Crystal record: Mn7LiCu4 (Pmm2)

Mn7LiCu4 was built from Ni7Cu5 (Pmm2) by replacing 20% of the Cu by Li in an ordered pattern, then replacing Ni by Mn.

We optimised the atoms and lattice with plane-wave PBEsol in our DFT code, keeping the symmetry. We then ran r2SCAN (VASP) on the result. For comparison we relaxed it with the machine-learned potential SevenNet-0.

Computing times, on virtual CPUs of a shared AMD EPYC server
Method | k-points | One run
PBEsol (our DFT code) | 13×4×5 | 2.8 min on 2 CPUs
r2SCAN (VASP) | 13×4×5 | not given
SevenNet-0 | n/a | under 1 s on 1 CPU
PBEsol+DMFT (w2dynamics) | 14×6×4 | not given
One run is the wall time to compute the 12-atom cell from scratch, at fixed geometry with those k-points, plus any analysis of its bands, orbitals and charges, which differs between methods. DMFT's k-points and times are for primitive cells, which can have fewer atoms, and one run covers its bands and all the iterations of its loop.

The formation energy's elemental references include antiferromagnetic fcc Mn. The density of states is a broadened average over interpolated bands, and can be 20% or more from the value at the Fermi level itself. Bulk Mn7LiCu4 was computed with parallel spins. At its relaxed geometry under PBEsol, the lower of two antiparallel starts ends within 15 meV per magnetic atom, so the true order is left open.

The crystal is orthorhombic (Pmm2). Its primitive cell in fractional coordinates:
a, b, c = 2.501, 7.606, 7.062 Å; α, β, γ = 90°, 90°, 90°
Mn 0 0 0.0186
Mn 0 0 0.4795
Mn 0.5 0.5 0.7262
Mn 0 0.3366 0.4917
Mn 0 0.6634 0.4917
Mn 0.5 0.1691 0.2544
Mn 0.5 0.8309 0.2544
Li 0.5 0.5 0.223
Cu 0 0.3319 0.9831
Cu 0 0.6681 0.9831
Cu 0.5 0.1614 0.7429
Cu 0.5 0.8386 0.7429

Property | Method and value
Formation energy (eV/atom) | SevenNet-0 gives 0.264
Spin moment per atom (μB) | r2SCAN gives 1.56
Volume per atom (Å³) | SevenNet-0 gives 11.39
Bulk modulus (GPa) | SevenNet-0 gives 136
Density of states within 0.4 eV of E_F (states/eV per atom) | r2SCAN gives 0.78

The hybrid HSE06 in our DFT code has no result, as its electronic state failed the program's own checks. Dynamical mean-field theory (PBEsol+DMFT in w2dynamics; U = 6 eV and J = 0.76 eV on Mn d) describes the paramagnet at 600 K. Such results depend on U and J. The paramagnet is a bad metal, in which d electrons of Mn scatter too strongly to form quasiparticles, so it has no mass enhancement. It has unscreened d moments of up to 2.2 μB.

At 0 K, SevenNet-0 finds no imaginary vibration in a supercell of 48 atoms. In PBEsol it is unstable against its elements.